Relaxed structures: Sb3GaAs4

Hydrostatic pressure was applied to Sb3GaAs4. The atoms and the lattice relaxed at each pressure.

Sb3GaAs4 (P3m1), unstable to distortion according to a learned potential, relaxed in PBEsol (VASP):
{"group": "P3m1", "cell": {"a": 4.743, "c": 11.796}, "sites": [["As", "1a", 0, 0, 0.4646], ["As", "1a", 0, 0, 0.9531], ["As", "1c", "2/3", "1/3", 0.2066], ["As", "1c", "2/3", "1/3", 0.7095], ["Ga", "1a", 0, 0, 0.7343], ["Sb", "1a", 0, 0, 0.2321], ["Sb", "1c", "2/3", "1/3", 0.4858], ["Sb", "1c", "2/3", "1/3", 0.9739]]}

Sb3GaAs4 (P3m1), at 1 GPa, relaxed in PBEsol (VASP):
{"group": "P3m1", "cell": {"a": 4.72, "c": 11.524}, "sites": [["As", "1a", 0, 0, 0.47], ["As", "1a", 0, 0, 0.9549], ["As", "1c", "2/3", "1/3", 0.2116], ["As", "1c", "2/3", "1/3", 0.7127], ["Ga", "1a", 0, 0, 0.7296], ["Sb", "1a", 0, 0, 0.2287], ["Sb", "1c", "2/3", "1/3", 0.4819], ["Sb", "1c", "2/3", "1/3", 0.9705]]}

Sb3GaAs4 (P3m1), at 2 GPa, relaxed in PBEsol (VASP):
{"group": "P3m1", "cell": {"a": 4.694, "c": 11.38}, "sites": [["As", "1a", 0, 0, 0.4736], ["As", "1a", 0, 0, 0.9562], ["As", "1c", "2/3", "1/3", 0.2146], ["As", "1c", "2/3", "1/3", 0.715], ["Ga", "1a", 0, 0, 0.7264], ["Sb", "1a", 0, 0, 0.2263], ["Sb", "1c", "2/3", "1/3", 0.4796], ["Sb", "1c", "2/3", "1/3", 0.9685]]}

Sb3GaAs4 (P3m1), at 3 GPa, relaxed in PBEsol (VASP):
{"group": "P3m1", "cell": {"a": 4.668, "c": 11.29}, "sites": [["As", "1a", 0, 0, 0.4761], ["As", "1a", 0, 0, 0.9576], ["As", "1c", "2/3", "1/3", 0.2168], ["As", "1c", "2/3", "1/3", 0.7169], ["Ga", "1a", 0, 0, 0.7239], ["Sb", "1a", 0, 0, 0.224], ["Sb", "1c", "2/3", "1/3", 0.4778], ["Sb", "1c", "2/3", "1/3", 0.967]]}
